Trigonal CsRbS from first principles

The starting structure is a calculated one from the Open Quantum Materials Database.

How was it computed?
The geometry is from PBEsol (Quantum ESPRESSO, 45 Ry cutoff) under symmetry constraints. Values from the hybrid HSE06 (VASP), the machine-learned potential PET-OMAD-S and r2SCAN (VASP) follow a separate relaxation.

Computing times, on virtual CPUs of a shared Intel Xeon server
Method | k-points | One run
PBEsol (Quantum ESPRESSO) | 5×5×5 | 2.5 min on 2 CPUs
r2SCAN (VASP) | 5×5×5 | not given
mBEEF (VASP) | 5×5×5 | not given
DSH (VASP) | 3×3×3 | not given
HSE06 (VASP) | 3×3×3 | not given
RPA@r2SCAN (VASP) | n/a | not given
PET-OMAD-S | n/a | under 1 s on 1 CPU
One run is the wall time to compute the 6-atom cell from scratch, at fixed geometry with those k-points, plus any analysis of its bands, orbitals and charges, which differs between methods. One run of DSH (VASP) leaves out the run for its permittivity. Semilocal runs correct the energies, forces and stresses of HSE06 (VASP) for a coarse k-mesh, and a single run's time leaves them out. The RPA's time for a cell covers about twenty starts of its program, on the primitive cell and several k-meshes, which count as one run.

The formation energy's elemental references include the S8 molecule. The HSE06 k-mesh is coarse, which can put its gap about 0.05 eV off.

Where are the atoms?
data_CsRbS
_symmetry_space_group_name_H-M 'R-3m'
_symmetry_Int_Tables_number 166
_cell_length_a 5.526
_cell_length_b 5.526
_cell_length_c 27.329
_cell_angle_alpha 90
_cell_angle_beta 90
_cell_angle_gamma 120
loop_
_atom_site_label
_atom_site_fract_x
_atom_site_fract_y
_atom_site_fract_z
S1 0 0 0.2535
Rb1 0 0 0.3739
Cs1 0 0 0.1246

What does the calculation predict?
Property | PBEsol | HSE06 | PET-OMAD-S | r2SCAN
Band gap (eV) | 2.02 | 2.88 | n/a | 2.32
Formation energy (eV/atom) | −1.061 | −1.075 | −1.054 | −1.220
Volume per atom (Å³) | 40.15 | 42.44 | 40.25 | 42.33
Bulk modulus (GPa) | 16 | n/a | 16 | n/a
Harmonic-mean electron mass (m_e) | 0.341 | n/a | n/a | 0.361
Shear modulus (GPa) | 7 | n/a | 6 | n/a
Debye temperature from elasticity (K) | 140 | n/a | 128 | n/a

In PBEsol the gap is indirect; the valence edge is mainly S p; the conduction edge is mainly Cs s and Rb s. The hybrid DSH in the program VASP disagrees on the band gap, giving 4.28 eV.

What is known of its stability?
At 0 K, PBEsol finds no imaginary vibration at the zone centre. The RPA's numerical error is about 5 meV per atom in a crystal with a clear gap and 15 in one without, or at times three times that, so it doesn't resolve smaller differences. In RPA@r2SCAN (VASP), at the PBEsol geometry and so with some strain energy, this crystal's formation energy from the elements is −1.288 eV/atom.